Relaxed structures: MgZnO2

One point defect at a time was put into MgZnO2: O vacancy; Mg-on-Zn antisite. The perfect cell has 28 atoms. Its lattice was held, and the atoms relaxed.

A neutral O vacancy in MgZnO2 (R-3m), 28-atom cell, relaxed in PBEsol (Quantum ESPRESSO):
{"group": "R3", "cell": {"a": 7.953, "c": 14.615}, "sites": [["Mg", "3a", 0, 0, 0.0012], ["Mg", "9b", 0.0515, 0.8026, 0.6626], ["Mg", "9b", 0.1399, 0.429, 0.0007], ["O", "3a", 0, 0, 0.2534], ["O", "9b", 0.0481, 0.8083, 0.4163], ["O", "9b", 0.0531, 0.8125, 0.9211], ["O", "9b", 0.1434, 0.4271, 0.7493], ["O", "9b", 0.1466, 0.4316, 0.2555], ["Zn", "3a", 0, 0, 0.5022], ["Zn", "9b", 0.0528, 0.8127, 0.1682], ["Zn", "9b", 0.1648, 0.4567, 0.4913]]}

A neutral Mg-on-Zn antisite in MgZnO2 (R-3m), 28-atom cell, relaxed in PBEsol (Quantum ESPRESSO):
{"group": "R-3", "cell": {"a": 7.953, "c": 14.615}, "sites": [["Mg", "3a", 0, 0, 0], ["Mg", "3b", 0, 0, 0.5], ["Mg", "18f", 0.0462, 0.8078, 0.6676], ["O", "6c", 0, 0, 0.2515], ["O", "18f", 0.0468, 0.8118, 0.4149], ["O", "18f", 0.0483, 0.8098, 0.9189], ["Zn", "18f", 0.0482, 0.8096, 0.1664]]}
